TaNbW2P4 (P3m1)

This crystal was derived from TaNbW2N4 (P3m1; itself made from NbN by substitution) by replacing N by P.

PBEsol: plane-wave DFT (Quantum ESPRESSO), gave the structure
PET-OMAD-S: machine-learned potential, relaxed for itself

Computing times, on virtual CPUs of a shared server
Method | k-points | One run
PBEsol (Quantum ESPRESSO) | 13×13×3 | 3.4 min on 8 CPUs
rSCAN (VASP) | 13×13×3 | not given
PET-OMAD-S | n/a | under 1 s on 1 CPU
One run is the wall time to compute the 8-atom cell from scratch, at fixed geometry with those k-points, plus any analysis of its bands, orbitals and charges, which differs between methods.

A machine-learned potential finds that this structure, once disturbed, distorts and gains at least 190 meV per atom. The density of states is a broadened average over interpolated bands, and can be 20% or more from the value at the Fermi level itself. The formation energy's elemental references include orthorhombic P.

Property | PBEsol | PET-OMAD-S
Formation energy (eV/atom) | −0.450 | −0.447
Volume per atom (Å³) | 15.00 | 14.93
Bulk modulus (GPa) | n/a | 201
Density of states at E_F (states/eV per atom) | 0.53 | n/a

It has no band gap in PBEsol, and the states at the Fermi level are mainly W d and Nb d.

At 0 K, PET-OMAD-S finds it unstable, with imaginary vibration in a supercell of 32 atoms (down to 126i cm⁻¹).

The crystal is trigonal (P3m1). Its primitive cell in extended XYZ format, in Å:
8
Lattice="3.2171 0 0 -1.6086 2.7861 0 0 0 13.3864" pbc="T T T"
P 0 0 13.386
P 0 0 6.703
P 1.609 0.929 3.311
P 0 1.857 10.072
Nb 0 1.857 4.988
Ta 1.609 0.929 8.397
W 1.609 0.929 11.603
W 0 1.857 1.78